Relaxed structures: YAuSi

In YAuSi, one Y atom in 8 was replaced by Zr or La. All runs used one cell of 24 atoms, in which the atoms and the lattice relaxed.

YAuSi (P63mc), relaxed in PBEsol:
{"group": "P6_3mc", "cell": {"a": 4.249, "c": 7.669}, "sites": [["Au", "2b", "1/3", "2/3", 0.2372], ["Si", "2b", "1/3", "2/3", 0.7707], ["Y", "2a", 0, 0, 0.0011]]}

YAuSi (P63mc), relaxed in HSE06:
{"group": "P6_3mc", "cell": {"a": 4.312, "c": 7.566}, "sites": [["Au", "2b", "1/3", "2/3", 0.2317], ["Si", "2b", "1/3", "2/3", 0.7784], ["Y", "2a", 0, 0, 0.4989]]}

YAuSi (P63mc), relaxed in HISS:
{"group": "P6_3mc", "cell": {"a": 4.3, "c": 7.585}, "sites": [["Au", "2b", "1/3", "2/3", 0.7667], ["Si", "2b", "1/3", "2/3", 0.2233], ["Y", "2a", 0, 0, 0.001]]}

Zr substituting for Y in YAuSi (P63mc), 1 in 8, relaxed in PBEsol:
{"group": "P3m1", "cell": {"a": 8.447, "c": 7.668}, "sites": [["Au", "1b", "1/3", "2/3", 0.2544], ["Au", "1c", "2/3", "1/3", 0.7543], ["Au", "3d", 0.1676, 0.3351, 0.7595], ["Au", "3d", 0.3314, 0.1657, 0.2536], ["Si", "1b", "1/3", "2/3", 0.7193], ["Si", "1c", "2/3", "1/3", 0.2553], ["Si", "3d", 0.1644, 0.3288, 0.2213], ["Si", "3d", 0.3296, 0.1648, 0.7504], ["Y", "1a", 0, 0, 0.5005], ["Y", "3d", 0.5019, 0.0038, 0.4984], ["Y", "3d", 0.5024, 0.0047, 0.9987], ["Zr", "1a", 0, 0, 0.999]]}

Zr substituting for Y in YAuSi (P63mc), 1 in 8, relaxed in HSE06:
{"group": "P3m1", "cell": {"a": 8.483, "c": 7.806}, "sites": [["Au", "1b", "1/3", "2/3", 0.2493], ["Au", "1c", "2/3", "1/3", 0.7522], ["Au", "3d", 0.1669, 0.3338, 0.7536], ["Au", "3d", 0.3321, 0.166, 0.2483], ["Si", "1b", "1/3", "2/3", 0.7229], ["Si", "1c", "2/3", "1/3", 0.2617], ["Si", "3d", 0.1643, 0.3286, 0.2266], ["Si", "3d", 0.3292, 0.1646, 0.7569], ["Y", "1a", 0, 0, 0.4996], ["Y", "3d", 0.501, 0.0019, 0.9979], ["Y", "3d", 0.5014, 0.0027, 0.4979], ["Zr", "1a", 0, 0, 0.999]]}

La substituting for Y in YAuSi (P63mc), 1 in 8, relaxed in PBEsol:
{"group": "P3m1", "cell": {"a": 8.521, "c": 7.758}, "sites": [["Au", "1b", "1/3", "2/3", 0.264], ["Au", "1c", "2/3", "1/3", 0.7625], ["Au", "3d", 0.1671, 0.3342, 0.7507], ["Au", "3d", 0.3368, 0.1684, 0.2676], ["La", "1a", 0, 0, 0.0001], ["Si", "1b", "1/3", "2/3", 0.7439], ["Si", "1c", "2/3", "1/3", 0.2211], ["Si", "3d", 0.168, 0.336, 0.2384], ["Si", "3d", 0.3354, 0.1677, 0.725], ["Y", "1a", 0, 0, 0.497], ["Y", "3d", 0.0017, 0.5009, 0.4988], ["Y", "3d", 0.0049, 0.5024, 0.9994]]}

La substituting for Y in YAuSi (P63mc), 1 in 8, relaxed in r2SCAN:
{"group": "P3m1", "cell": {"a": 8.53, "c": 8.016}, "sites": [["Au", "1b", "1/3", "2/3", 0.7443], ["Au", "1c", "2/3", "1/3", 0.2516], ["Au", "3d", 0.1676, 0.3352, 0.2569], ["Au", "3d", 0.3358, 0.1679, 0.7415], ["La", "1a", 0, 0, 0.0021], ["Si", "1b", "1/3", "2/3", 0.2481], ["Si", "1c", "2/3", "1/3", 0.7666], ["Si", "3d", 0.1679, 0.3358, 0.753], ["Si", "3d", 0.3355, 0.1677, 0.2623], ["Y", "1a", 0, 0, 0.5032], ["Y", "3d", 0.0003, 0.5002, 0.5027], ["Y", "3d", 0.0013, 0.5006, 0.0023]]}

La substituting for Y in YAuSi (P63mc), 1 in 8, relaxed in HSE06:
{"group": "P3m1", "cell": {"a": 8.636, "c": 7.687}, "sites": [["Au", "1b", "1/3", "2/3", 0.2702], ["Au", "1c", "2/3", "1/3", 0.768], ["Au", "3d", 0.1675, 0.335, 0.7551], ["Au", "3d", 0.3364, 0.1682, 0.272], ["La", "1a", 0, 0, 0.0017], ["Si", "1b", "1/3", "2/3", 0.7301], ["Si", "1c", "2/3", "1/3", 0.2183], ["Si", "3d", 0.1683, 0.3366, 0.2311], ["Si", "3d", 0.3352, 0.1676, 0.7202], ["Y", "1a", 0, 0, 0.4988], ["Y", "3d", 0.004, 0.502, 0.0015], ["Y", "3d", 0.5, 0, 0.5005]]}

La substituting for Y in YAuSi (P63mc), 1 in 8, relaxed in HISS:
{"group": "P3m1", "cell": {"a": 8.61, "c": 7.728}, "sites": [["Au", "1b", "1/3", "2/3", 0.7324], ["Au", "1c", "2/3", "1/3", 0.2354], ["Au", "3d", 0.1675, 0.3351, 0.2471], ["Au", "3d", 0.3362, 0.1681, 0.7305], ["La", "1a", 0, 0, 0.9986], ["Si", "1b", "1/3", "2/3", 0.2661], ["Si", "1c", "2/3", "1/3", 0.7784], ["Si", "3d", 0.1683, 0.3366, 0.7664], ["Si", "3d", 0.3352, 0.1676, 0.2772], ["Y", "1a", 0, 0, 0.5014], ["Y", "3d", 0, 0.5, 0.4999], ["Y", "3d", 0.0036, 0.5018, 0.9989]]}
